Relaxed structures: MnFePBr

In a sheet of MnFePBr, every Mn atom was replaced by Co, Ni, Zn or Cd. Each began in the structure of MnFePBr, and the atoms and the in-plane lattice relaxed within its symmetry.

A sheet of MnFePBr, spin-polarized, relaxed in PBEsol:
4
Lattice="3.7828 0 0 0 3.1995 0 0 0 16.2208" pbc="T T F"
Br 0 1.6 6.566
Fe 1.891 1.6 8.12
Mn 0 0 8.489
P 1.891 0 9.679

A sheet of CoFePBr, relaxed in PBEsol:
4
Lattice="3.6617 0 0 0 3.5853 0 0 0 16.1897" pbc="T T F"
Br 0 1.793 6.834
Fe 1.831 1.793 8.231
Co 0 0 8.324
P 1.831 0 9.427

A sheet of NiFePBr, relaxed in PBEsol:
4
Lattice="3.7094 0 0 0 3.4689 0 0 0 16.2435" pbc="T T F"
Br 0 1.734 6.726
Fe 1.855 1.734 8.224
Ni 0 0 8.478
P 1.855 0 9.503

A sheet of ZnFePBr, spin-polarized, not the ground state, unstable to distortion according to a learned potential, relaxed in PBEsol:
4
Lattice="3.9121 0 0 0 3.4539 0 0 0 16.1853" pbc="T T F"
Br 0 1.727 6.42
Fe 1.956 1.727 8.255
Zn 0 0 8.439
P 1.956 0 9.694

A sheet of CdFePBr, spin-polarized, not the ground state, unstable to distortion according to a learned potential, relaxed in PBEsol:
4
Lattice="4.4101 0 0 0 3.5138 0 0 0 16.3706" pbc="T T F"
Br 0 1.757 6.441
Fe 2.205 1.757 8.378
Cd 0 0 8.594
P 2.205 0 9.79

A sheet of CoFePBr, held on the lattice of MnFePBr, spin-polarized, relaxed in PBEsol (doubtful):
4
Lattice="3.7827 0 0 0 3.199 0 0 0 16.2208" pbc="T T F"
Br 0 1.6 6.539
Fe 1.891 1.6 8.2
Co 0 0 8.42
P 1.891 0 9.695
